Relaxed structures: B2NP

Hydrostatic pressure was applied to B2NP. The atoms and the lattice relaxed at each pressure.

B2NP (Pmm2), unstable to distortion according to a learned potential, relaxed in rev-vdW-DF2 (Quantum ESPRESSO):
{"group": "Pmm2", "cell": {"a": 2.832, "b": 7.007, "c": 5.052}, "sites": [["B", "1a", 0, 0, 0.4346], ["B", "1b", 0, 0.5, 0.2278], ["B", "1c", 0.5, 0, 0.0183], ["B", "1d", 0.5, 0.5, 0.6445], ["N", "1a", 0, 0, 0.1459], ["N", "1d", 0.5, 0.5, 0.3556], ["P", "1b", 0, 0.5, 0.8584], ["P", "1c", 0.5, 0, 0.6482]]}

B2NP (Pmm2), unstable to distortion according to a learned potential, relaxed in LDA (SIESTA):
{"group": "Pmm2", "cell": {"a": 2.812, "b": 6.641, "c": 5.044}, "sites": [["B", "1a", 0, 0, 0.4389], ["B", "1b", 0, 0.5, 0.2234], ["B", "1c", 0.5, 0, 0.0254], ["B", "1d", 0.5, 0.5, 0.6371], ["N", "1a", 0, 0, 0.1508], ["N", "1d", 0.5, 0.5, 0.3488], ["P", "1b", 0, 0.5, 0.8539], ["P", "1c", 0.5, 0, 0.655]]}

B2NP (Pmm2), at 0.5 GPa, relaxed in rev-vdW-DF2 (Quantum ESPRESSO):
{"group": "Pmm2", "cell": {"a": 2.83, "b": 6.895, "c": 5.049}, "sites": [["B", "1a", 0, 0, 0.4362], ["B", "1b", 0, 0.5, 0.2262], ["B", "1c", 0.5, 0, 0.0198], ["B", "1d", 0.5, 0.5, 0.6429], ["N", "1a", 0, 0, 0.1475], ["N", "1d", 0.5, 0.5, 0.3539], ["P", "1b", 0, 0.5, 0.857], ["P", "1c", 0.5, 0, 0.6498]]}

B2NP (Pmm2), at 0.5 GPa, relaxed in LDA (SIESTA):
{"group": "Pmm2", "cell": {"a": 2.81, "b": 6.561, "c": 5.041}, "sites": [["B", "1a", 0, 0, 0.4408], ["B", "1b", 0, 0.5, 0.2214], ["B", "1c", 0.5, 0, 0.0273], ["B", "1d", 0.5, 0.5, 0.6352], ["N", "1a", 0, 0, 0.1527], ["N", "1d", 0.5, 0.5, 0.3469], ["P", "1b", 0, 0.5, 0.8521], ["P", "1c", 0.5, 0, 0.6569]]}

B2NP (Pmm2), at 1 GPa, relaxed in rev-vdW-DF2 (Quantum ESPRESSO):
{"group": "Pmm2", "cell": {"a": 2.828, "b": 6.797, "c": 5.046}, "sites": [["B", "1a", 0, 0, 0.4378], ["B", "1b", 0, 0.5, 0.2246], ["B", "1c", 0.5, 0, 0.0214], ["B", "1d", 0.5, 0.5, 0.6414], ["N", "1a", 0, 0, 0.149], ["N", "1d", 0.5, 0.5, 0.3523], ["P", "1b", 0, 0.5, 0.8555], ["P", "1c", 0.5, 0, 0.6514]]}

B2NP (Pmm2), at 1 GPa, relaxed in LDA (SIESTA):
{"group": "Pmm2", "cell": {"a": 2.808, "b": 6.492, "c": 5.038}, "sites": [["B", "1a", 0, 0, 0.4422], ["B", "1b", 0, 0.5, 0.22], ["B", "1c", 0.5, 0, 0.0287], ["B", "1d", 0.5, 0.5, 0.6338], ["N", "1a", 0, 0, 0.1541], ["N", "1d", 0.5, 0.5, 0.3454], ["P", "1b", 0, 0.5, 0.8507], ["P", "1c", 0.5, 0, 0.6583]]}

B2NP (Pmm2), at 1.5 GPa, relaxed in rev-vdW-DF2 (Quantum ESPRESSO):
{"group": "Pmm2", "cell": {"a": 2.825, "b": 6.713, "c": 5.043}, "sites": [["B", "1a", 0, 0, 0.4394], ["B", "1b", 0, 0.5, 0.2229], ["B", "1c", 0.5, 0, 0.0231], ["B", "1d", 0.5, 0.5, 0.6397], ["N", "1a", 0, 0, 0.1507], ["N", "1d", 0.5, 0.5, 0.3505], ["P", "1b", 0, 0.5, 0.8539], ["P", "1c", 0.5, 0, 0.6531]]}

B2NP (Pmm2), at 1.5 GPa, relaxed in LDA (SIESTA):
{"group": "Pmm2", "cell": {"a": 2.805, "b": 6.429, "c": 5.036}, "sites": [["B", "1a", 0, 0, 0.4434], ["B", "1b", 0, 0.5, 0.2188], ["B", "1c", 0.5, 0, 0.0299], ["B", "1d", 0.5, 0.5, 0.6327], ["N", "1a", 0, 0, 0.1552], ["N", "1d", 0.5, 0.5, 0.3442], ["P", "1b", 0, 0.5, 0.8497], ["P", "1c", 0.5, 0, 0.6595]]}
